Relaxed structures: BaSr2Sn3O9

Biaxial strain was applied to BaSr2Sn3O9 in the (001) plane. Positive strain is tensile. The atoms and the rest of the lattice relaxed, so that the only stress is the imposed one.

BaSr2Sn3O9 (P4/mmm), -3% biaxial strain in the (001) plane, relaxed in PBEsol (VASP):
{"group": "P4/mmm", "cell": {"a": 3.962, "c": 12.475}, "sites": [["Ba", "1d", 0.5, 0.5, 0.5], ["O", "1b", 0, 0, 0.5], ["O", "2f", 0, 0.5, 0], ["O", "2g", 0, 0, 0.1653], ["O", "4i", 0, 0.5, 0.3281], ["Sn", "1a", 0, 0, 0], ["Sn", "2g", 0, 0, 0.3307], ["Sr", "2h", 0.5, 0.5, 0.1646]]}

BaSr2Sn3O9 (P4/mmm), -1.5% biaxial strain in the (001) plane, relaxed in PBEsol (VASP):
{"group": "P4/mmm", "cell": {"a": 4.023, "c": 12.357}, "sites": [["Ba", "1d", 0.5, 0.5, 0.5], ["O", "1b", 0, 0, 0.5], ["O", "2f", 0, 0.5, 0], ["O", "2g", 0, 0, 0.1654], ["O", "4i", 0, 0.5, 0.3282], ["Sn", "1a", 0, 0, 0], ["Sn", "2g", 0, 0, 0.3309], ["Sr", "2h", 0.5, 0.5, 0.1647]]}

BaSr2Sn3O9 (P4/mmm), +1.5% biaxial strain in the (001) plane, relaxed in PBEsol (VASP):
{"group": "P4/mmm", "cell": {"a": 4.146, "c": 12.154}, "sites": [["Ba", "1d", 0.5, 0.5, 0.5], ["O", "1b", 0, 0, 0.5], ["O", "2f", 0, 0.5, 0], ["O", "2g", 0, 0, 0.1656], ["O", "4i", 0, 0.5, 0.3284], ["Sn", "1a", 0, 0, 0], ["Sn", "2g", 0, 0, 0.3312], ["Sr", "2h", 0.5, 0.5, 0.1648]]}

BaSr2Sn3O9 (P4/mmm), +3% biaxial strain in the (001) plane, relaxed in PBEsol (VASP):
{"group": "P4/mmm", "cell": {"a": 4.207, "c": 12.068}, "sites": [["Ba", "1d", 0.5, 0.5, 0.5], ["O", "1b", 0, 0, 0.5], ["O", "2f", 0, 0.5, 0], ["O", "2g", 0, 0, 0.1657], ["O", "4i", 0, 0.5, 0.3286], ["Sn", "1a", 0, 0, 0], ["Sn", "2g", 0, 0, 0.3314], ["Sr", "2h", 0.5, 0.5, 0.1649]]}

BaSr2Sn3O9 (P4/mmm), +3% biaxial strain in the (001) plane, relaxed in r2SCAN (VASP):
{"group": "P4/mmm", "cell": {"a": 4.212, "c": 12.077}, "sites": [["Ba", "1d", 0.5, 0.5, 0.5], ["O", "1b", 0, 0, 0.5], ["O", "2f", 0, 0.5, 0], ["O", "2g", 0, 0, 0.1655], ["O", "4i", 0, 0.5, 0.3284], ["Sn", "1a", 0, 0, 0], ["Sn", "2g", 0, 0, 0.3311], ["Sr", "2h", 0.5, 0.5, 0.1648]]}

BaSr2Sn3O9 (P4/mmm), +3% biaxial strain in the (001) plane, other dimensions held, relaxed in PBEsol (VASP):
{"group": "P4/mmm", "cell": {"a": 4.207, "c": 12.25}, "sites": [["Ba", "1d", 0.5, 0.5, 0.5], ["O", "1b", 0, 0, 0.5], ["O", "2f", 0, 0.5, 0], ["O", "2g", 0, 0, 0.1656], ["O", "4i", 0, 0.5, 0.3285], ["Sn", "1a", 0, 0, 0], ["Sn", "2g", 0, 0, 0.3312], ["Sr", "2h", 0.5, 0.5, 0.1649]]}
